Tetragonal Mn2Fe3Co2Ni3 from first principles

The starting structure is that of NiFe (P4/mmm), with 2/5 of the Fe replaced by Mn and 2/5 of the Ni replaced by Co in one ordered arrangement.

Method
Our DFT code relaxed the cell in PBEsol, with our DFT code's soft PAW datasets, plane waves to 420 eV, Gaussian smearing of 0.1 eV. That geometry also served for the hybrid HSE06 (our DFT code). A copy was also relaxed with the machine-learned potential PET-OMat-S.

Computing times, on virtual CPUs of a shared AMD EPYC server
Method | k-points | One run
PBEsol (our DFT code) | 14×14×2 | 88 s on 1 CPU
r2SCAN (VASP) | 14×14×2 | not given
HSE06 (our DFT code) | 13×13×2 | 38 s on 16 CPUs
HISS (our DFT code) | 13×13×2 | 44 s on 16 CPUs
PET-OMat-S | n/a | under 1 s on 1 CPU
PBEsol+DMFT (w2dynamics) | 16×16×2 | not given
One run is the wall time to compute the 10-atom cell from scratch, at fixed geometry with those k-points, plus any analysis of its bands, orbitals and charges, which differs between methods. DMFT's k-points and times are for primitive cells, which can have fewer atoms, and one run covers its bands and all the iterations of its loop.

The formation energy's elemental references include antiferromagnetic fcc Mn. HSE06 tends to make a metal's bands too wide and its moments too large, so a GGA is often nearer to measurement. The density of states is a broadened average over interpolated bands, and can be 20% or more from the value at the Fermi level itself. Bulk Mn2Fe3Co2Ni3 was computed with parallel spins. At its relaxed geometry under PBEsol, the lower of two antiparallel starts ends within 15 meV per magnetic atom, so the true order is left open.

Structure
The crystal is tetragonal (P4/mmm). Its primitive cell in POSCAR format:
Mn2Fe3Co2Ni3
1.0
2.4381 0 0
0 2.4381 0
0 0 17.5508
Mn Fe Co Ni
2 3 2 3
Direct
0 0 0.7965
0 0 0.2035
0 0 0.6016
0 0 0
0 0 0.3984
0.5 0.5 0.7033
0.5 0.5 0.2967
0.5 0.5 0.8977
0.5 0.5 0.1023
0.5 0.5 0.5

Properties
Formation energy (eV/atom): PBEsol gives −0.006, PET-OMat-S gives −0.007
Spin moment per atom (μB): PBEsol gives 1.02, HSE06 gives 2.19
Volume per atom (Å³): PBEsol gives 10.43, PET-OMat-S gives 10.95
Bulk modulus (GPa): PET-OMat-S gives 120
Density of states at E_F (states/eV per atom): PBEsol gives 1.03, HSE06 gives 0.37

It has no band gap in PBEsol, and the states at the Fermi level are mainly Mn d, Fe d and Co d. It has none in HSE06 or HISS either. r2SCAN in our DFT code has no result, as it relaxes the parent to another structure. Dynamical mean-field theory (PBEsol+DMFT in w2dynamics; U = 7.3 eV and J = 0.88 eV on Co d; U = 6.6 eV and J = 0.82 eV on Fe d; U = 6 eV and J = 0.76 eV on Mn d; U = 8.5 eV and J = 0.93 eV on Ni d) describes the paramagnet at 600 K. Such results depend on U and J. The paramagnet is a bad metal, in which d electrons of Fe scatter too strongly to form quasiparticles, so it has no mass enhancement. It has unscreened d moments of up to 2.0 μB.

Stability
At 0 K, PBEsol finds no imaginary vibration at the zone centre.